Crystal record: MnZnP2O7 (C2)

This crystal was modelled from MgZnP2O7 (C2; itself made from Mg2P2O7 by substitution) by replacing Mg by Mn.

VASP relaxed the cell in PBE, with PBE PAW potentials (O, P, Mn_pv, Zn), a 520 eV cutoff, Gaussian smearing of 0.02 eV. A copy was also relaxed with the machine-learned potential PET-OMat-S.

Computing times, on virtual CPUs of a shared server
Method | k-points | One run
PBE (VASP) | 5×5×6 | 4.3 min on 2 CPUs
PET-OMat-S | n/a | under 1 s on 1 CPU
One run is the wall time to compute the 11-atom cell from scratch, at fixed geometry with those k-points, plus any analysis of its bands, orbitals and charges, which differs between methods.

The formation energy's elemental references include antiferromagnetic fcc Mn and orthorhombic P. The spins were started parallel, and another order may lie lower.

{"space_group": "C2 (No. 5)", "abc_angstrom": [6.668, 8.515, 4.572], "angles": [90, 103.69, 90], "sites": [["O", "4c", 0.2667, 0.3532, 0.2832], ["O", "4c", 0.2108, 0.1525, 0.7306], ["O", "2a", 0, 0.9749, 0], ["O", "4c", 0.376, 0.0032, 0.2101], ["Mn", "2b", 0, 0.6952, 0.5], ["P", "4c", 0.2855, 0.4991, 0.0925], ["Zn", "2b", 0, 0.314, 0.5]]}

Property | Method and value
Band gap (eV) | PBE gives 1.97
Formation energy (eV/atom) | PBE gives −1.983
Spin moment per atom (μB) | PBE gives 0.45
Volume per atom (Å³) | PBE gives 11.46, PET-OMat-S gives 11.50
Bulk modulus (GPa) | PET-OMat-S gives 116
Harmonic-mean electron mass (m_e) | PBE gives 0.542

In PBE the valence edge is mainly Mn d and O p. In GPAW, PBE gives a harmonic-mean electron mass of 0.418 m_e.

At 0 K, PET-OMat-S finds no imaginary vibration at the zone centre.